Relaxed structures: SbGaS2Te

In SbGaS2Te, every Sb atom was replaced by As, In or Bi. Each began in the structure of SbGaS2Te, and the atoms and the lattice relaxed within its symmetry.

AsGaS2Te (Imm2), unstable to distortion according to a learned potential, relaxed in PBEsol (VASP):
{"group": "Imm2", "cell": {"a": 7.076, "b": 8.131, "c": 9.144}, "sites": [["As", "4d", 0, 0.2939, 0.8892], ["Ga", "4c", 0.216, 0, 0.16], ["S", "4c", 0.223, 0, 0.4096], ["S", "4d", 0, 0.2225, 0.135], ["Te", "2a", 0, 0, 0.7586], ["Te", "2b", 0, 0.5, 0.4869]]}

InGaS2Te (Imm2), relaxed in PBEsol (VASP):
{"group": "Imm2", "cell": {"a": 7.125, "b": 7.494, "c": 10.497}, "sites": [["Ga", "4c", 0.2174, 0.5, 0.1678], ["In", "4d", 0, 0.2334, 0.9038], ["S", "4c", 0.2447, 0.5, 0.3842], ["S", "4d", 0, 0.2691, 0.1392], ["Te", "2a", 0, 0, 0.5149], ["Te", "2b", 0, 0.5, 0.7284]]}

BiGaS2Te (Imm2), unstable to distortion according to a learned potential, relaxed in PBEsol (VASP):
{"group": "Imm2", "cell": {"a": 6.936, "b": 7.278, "c": 12.208}, "sites": [["Bi", "4d", 0, 0.2429, 0.0944], ["Ga", "4c", 0.2108, 0, 0.8295], ["S", "4c", 0.2435, 0, 0.6392], ["S", "4d", 0, 0.2412, 0.845], ["Te", "2a", 0, 0, 0.2869], ["Te", "2b", 0, 0.5, 0.4639]]}

AsGaS2Te (Imm2), held on the lattice of SbGaS2Te, relaxed in r2SCAN (VASP):
{"group": "Imm2", "cell": {"a": 7.264, "b": 8.893, "c": 9.603}, "sites": [["As", "4d", 0, 0.2222, 0.8963], ["Ga", "4c", 0.2206, 0.5, 0.1608], ["S", "4c", 0.2442, 0.5, 0.3963], ["S", "4d", 0, 0.2977, 0.1293], ["Te", "2a", 0, 0, 0.495], ["Te", "2b", 0, 0.5, 0.773]]}

AsGaS2Te (Imm2), held on the lattice of SbGaS2Te, relaxed in PBEsol (VASP):
{"group": "Imm2", "cell": {"a": 7.134, "b": 8.872, "c": 9.242}, "sites": [["As", "4d", 0, 0.284, 0.8933], ["Ga", "4c", 0.2192, 0, 0.157], ["S", "4c", 0.2459, 0, 0.4037], ["S", "4d", 0, 0.2053, 0.1359], ["Te", "2a", 0, 0, 0.7715], ["Te", "2b", 0, 0.5, 0.482]]}
